Triclinic SnSi3As4S4 from first principles

This crystal was built from SiAsS (P-1) by replacing 25% of the Si by Sn in an ordered pattern.

The geometry is from HSE06+D3 (VASP, 450 eV cutoff). Single-point runs followed with the hybrid PBE0-1/3 (VASP). Values from r2SCAN+D3(BJ) (VASP) follow a separate relaxation.

Computing times, on virtual CPUs of a shared Intel Xeon server
Method | k-points | One run
HSE06+D3 (VASP) | 3×3×2 | 5.3 min on 8 CPUs
r2SCAN+D3(BJ) (VASP) | 5×5×4 | 4 min on 4 CPUs
PBE0-1/3 (VASP) | 3×3×2 | 4.9 min on 8 CPUs
One run is the wall time to compute the 12-atom cell from scratch, at fixed geometry with those k-points, plus any analysis of its bands, orbitals and charges, which differs between methods. Semilocal runs correct the energies, forces and stresses of HSE06+D3 (VASP) for a coarse k-mesh, and a single run's time leaves them out.

The PBE0-1/3 k-mesh misses a band edge, which was reached by a step of 0.22 eV along the r2SCAN+D3(BJ) bands. The formation energy's elemental references include the S8 molecule. HSE06+D3 (VASP): In tests on layered crystals, this functional mostly had a layer's own lattice within 1%, but put the layers 2 to 3% too far apart. PBE0-1/3 is a global hybrid on PBE, with a third of exact exchange in place of PBE0's quarter. PBE0-1/3 typically makes a semiconductor's gap 1.1 eV too wide. The HSE06+D3 k-mesh is coarse, which can put its gap about 0.05 eV off.

data_SnSi3As4S4
_symmetry_space_group_name_H-M 'P1'
_symmetry_Int_Tables_number 1
_cell_length_a 6.422
_cell_length_b 7.166
_cell_length_c 7.533
_cell_angle_alpha 93.88
_cell_angle_beta 105.29
_cell_angle_gamma 112.91
loop_
_atom_site_label
_atom_site_fract_x
_atom_site_fract_y
_atom_site_fract_z
Sn1 0.1246 0.6224 0.3775
Si1 0.62 0.121 0.8789
Si2 0.386 0.8851 0.1126
Si3 0.8735 0.375 0.6273
S1 0.2433 0.4855 0.654
S2 0.7512 0.0017 0.1169
S3 0.2548 0.0039 0.8743
S4 0.7179 0.4764 0.3882
As1 0.3243 0.0192 0.3895
As2 0.8094 0.4885 0.9048
As3 0.2081 0.5116 0.0762
As4 0.6871 0.0097 0.5996

Property | HSE06+D3 | r2SCAN+D3(BJ) | PBE0-1/3
Band gap (eV) | 1.92 | 1.29 | 3.07
Formation energy (eV/atom) | n/a | −0.341 | n/a
Volume per atom (Å³) | 25.19 | 24.26 | n/a
Harmonic-mean electron mass (m_e) | n/a | 0.490 | n/a

In HSE06+D3 the gap is indirect. VdW-DF2 in the program VASP disagrees on the volume per atom, giving 27.53 Å³.